Relaxed structures: MnCu4In

A uniaxial stress strained MnCu4In along [110]. Positive strain is tensile. The atoms and the rest of the lattice relaxed, so that the only stress is the imposed one.

MnCu4In (F-43m), spin-polarized, relaxed in r2SCAN:
{"group": "F-43m", "cell": {"a": 6.913}, "sites": [["Cu", "16e", 0.1254, 0.1254, 0.6254], ["In", "4c", 0.25, 0.25, 0.25], ["Mn", "4a", 0, 0, 0]]}

MnCu4In (F-43m), spin-polarized, relaxed in r2SCAN+rVV10:
{"group": "F-43m", "cell": {"a": 6.882}, "sites": [["Cu", "16e", 0.1254, 0.1254, 0.3746], ["In", "4d", 0.25, 0.25, 0.75], ["Mn", "4a", 0, 0, 0]]}

MnCu4In (F-43m), spin-polarized, relaxed in HSE06:
{"group": "F-43m", "cell": {"a": 7.021}, "sites": [["Cu", "16e", 0.1253, 0.1253, 0.3747], ["In", "4d", 0.25, 0.25, 0.75], ["Mn", "4a", 0, 0, 0]]}

MnCu4In (F-43m), +1% uniaxial strain along [110], spin-polarized, relaxed in r2SCAN:
{"group": "Imm2", "cell": {"a": 4.883, "b": 4.937, "c": 6.878}, "sites": [["Cu", "4c", 0.2493, 0.5, 0.1256], ["Cu", "4d", 0, 0.2508, 0.3747], ["In", "2b", 0, 0.5, 0.7501], ["Mn", "2a", 0, 0, 0.9991]]}

MnCu4In (F-43m), +1% uniaxial strain along [110], spin-polarized, relaxed in PBEsol:
{"group": "Imm2", "cell": {"a": 4.838, "b": 4.894, "c": 6.819}, "sites": [["Cu", "4c", 0.2493, 0.5, 0.1257], ["Cu", "4d", 0, 0.2509, 0.3748], ["In", "2b", 0, 0.5, 0.75], ["Mn", "2a", 0, 0, 0.9989]]}

MnCu4In (F-43m), +1% uniaxial strain along [110], spin-polarized, relaxed in r2SCAN+rVV10:
{"group": "Imm2", "cell": {"a": 4.861, "b": 4.915, "c": 6.846}, "sites": [["Cu", "4c", 0.2493, 0.5, 0.1256], ["Cu", "4d", 0, 0.2508, 0.3748], ["In", "2b", 0, 0.5, 0.7501], ["Mn", "2a", 0, 0, 0.9992]]}

MnCu4In (F-43m), +2% uniaxial strain along [110], spin-polarized, relaxed in r2SCAN:
{"group": "Imm2", "cell": {"a": 4.877, "b": 4.986, "c": 6.845}, "sites": [["Cu", "4c", 0.2494, 0.5, 0.1258], ["Cu", "4d", 0, 0.2509, 0.3749], ["In", "2b", 0, 0.5, 0.7503], ["Mn", "2a", 0, 0, 0.9983]]}

MnCu4In (F-43m), +2% uniaxial strain along [110], spin-polarized, relaxed in PBEsol:
{"group": "Imm2", "cell": {"a": 4.83, "b": 4.942, "c": 6.788}, "sites": [["Cu", "4c", 0.2493, 0.5, 0.126], ["Cu", "4d", 0, 0.2509, 0.375], ["In", "2b", 0, 0.5, 0.75], ["Mn", "2a", 0, 0, 0.9979]]}

MnCu4In (F-43m), +2% uniaxial strain along [110], spin-polarized, relaxed in r2SCAN+rVV10:
{"group": "Imm2", "cell": {"a": 4.855, "b": 4.963, "c": 6.814}, "sites": [["Cu", "4c", 0.2494, 0.5, 0.1258], ["Cu", "4d", 0, 0.2508, 0.3749], ["In", "2b", 0, 0.5, 0.7503], ["Mn", "2a", 0, 0, 0.9984]]}

MnCu4In (F-43m), +3% uniaxial strain along [110], spin-polarized, relaxed in r2SCAN:
{"group": "Imm2", "cell": {"a": 4.871, "b": 5.035, "c": 6.816}, "sites": [["Cu", "4c", 0.2494, 0.5, 0.126], ["Cu", "4d", 0, 0.2509, 0.375], ["In", "2b", 0, 0.5, 0.7505], ["Mn", "2a", 0, 0, 0.9976]]}

MnCu4In (F-43m), +3% uniaxial strain along [110], spin-polarized, relaxed in PBEsol:
{"group": "Imm2", "cell": {"a": 4.822, "b": 4.991, "c": 6.76}, "sites": [["Cu", "4c", 0.2494, 0.5, 0.1263], ["Cu", "4d", 0, 0.2509, 0.3752], ["In", "2b", 0, 0.5, 0.75], ["Mn", "2a", 0, 0, 0.997]]}

MnCu4In (F-43m), +3% uniaxial strain along [110], spin-polarized, relaxed in r2SCAN+rVV10:
{"group": "Imm2", "cell": {"a": 4.849, "b": 5.012, "c": 6.785}, "sites": [["Cu", "4c", 0.2495, 0.5, 0.874], ["Cu", "4d", 0, 0.2509, 0.625], ["In", "2b", 0, 0.5, 0.2496], ["Mn", "2a", 0, 0, 0.0023]]}

MnCu4In (F-43m), +3% uniaxial strain along [110], spin-polarized, relaxed in HSE06:
{"group": "Imm2", "cell": {"a": 4.94, "b": 5.114, "c": 6.938}, "sites": [["Cu", "4c", 0.2494, 0.5, 0.1256], ["Cu", "4d", 0, 0.2509, 0.3751], ["In", "2b", 0, 0.5, 0.7505], ["Mn", "2a", 0, 0, 0.9981]]}

MnCu4In (F-43m), +3% uniaxial strain along [110], other dimensions held, spin-polarized, relaxed in r2SCAN:
{"group": "Imm2", "cell": {"a": 4.888, "b": 5.035, "c": 6.913}, "sites": [["Cu", "4c", 0.2494, 0.5, 0.1259], ["Cu", "4d", 0, 0.251, 0.375], ["In", "2b", 0, 0.5, 0.7505], ["Mn", "2a", 0, 0, 0.9976]]}

MnCu4In (F-43m), +3% uniaxial strain along [110], other dimensions held, spin-polarized, relaxed in PBEsol:
{"group": "Imm2", "cell": {"a": 4.845, "b": 4.991, "c": 6.853}, "sites": [["Cu", "4c", 0.2493, 0.5, 0.1262], ["Cu", "4d", 0, 0.251, 0.3753], ["In", "2b", 0, 0.5, 0.75], ["Mn", "2a", 0, 0, 0.997]]}

MnCu4In (F-43m), +3% uniaxial strain along [110], other dimensions held, spin-polarized, relaxed in r2SCAN+rVV10:
{"group": "Imm2", "cell": {"a": 4.866, "b": 5.012, "c": 6.882}, "sites": [["Cu", "4c", 0.2494, 0.5, 0.1259], ["Cu", "4d", 0, 0.2509, 0.375], ["In", "2b", 0, 0.5, 0.7504], ["Mn", "2a", 0, 0, 0.9977]]}
